Trigonal Sr2PCl from first principles

Sr2PCl was derived from Ba2PCl (R-3m) by replacing Ba by Sr.

We optimised the atoms and lattice with plane-wave PBEsol in VASP, keeping the symmetry. We then ran the hybrid HSE06@PBE (GPAW) on the result. For comparison we relaxed it with the machine-learned potential PET-OMat-S.

Computing times, on virtual CPUs of a shared Intel Xeon server
Method | k-points | One run
PBEsol (VASP) | 8×8×8 | not given
GLLB-SC (GPAW) | 8×8×8 | 4.1 min on 2 CPUs
HSE06@PBE (GPAW) | 4×4×4 | 2.4 min on 2 CPUs
PET-OMat-S | n/a | under 1 s on 1 CPU
One run is the wall time to compute the 4-atom cell from scratch, at fixed geometry with those k-points, plus any analysis of its bands, orbitals and charges, which differs between methods.

The formation energy's elemental references include orthorhombic P. For the thermal conductivity, force constants were fitted to randomly displaced supercells, with k-meshes of their own, for the phonons' Boltzmann equation with three-phonon, four-phonon and isotope scattering. The crystal is perfect, ordered and at its 0 K volume, and conduction by electrons is left out. With PBEsol, half of 51 measured crystals came within a fifth and nine in ten within a factor of 1.7, not counting the softest and most anharmonic, for which no value is given. Heat that tunnels between modes is added, by Wigner's formula. For soft crystals, as here, the conductivity has typically come out a fifth too low.

The crystal is trigonal (R-3m). Its primitive cell in POSCAR format:
Sr2PCl
1.0
4.3744 0 0
-2.1872 -3.7884 0
0 2.5256 -7.0098
P Cl Sr
1 1 2
Direct
0.5 0 0.5
0 0 0
0.2403 0.4805 0.7208
0.7597 0.5195 0.2792

Property | PBEsol | HSE06@PBE | PET-OMat-S
Band gap (eV) | 1.32 | 2.21 | n/a
Formation energy (eV/atom) | −1.701 | n/a | −1.754
Volume per atom (Å³) | 29.04 | n/a | 30.59
Mean lattice thermal conductivity at 300 K (W/(m K)) | 2.00 | n/a | n/a

In PBEsol the gap is indirect; the valence edge is mainly P p and Sr d; the conduction edge is mainly Sr d. GLLB-SC in the program GPAW disagrees on the band gap, giving 3.23 eV.

At 0 K, PBEsol finds no imaginary vibration at the zone centre.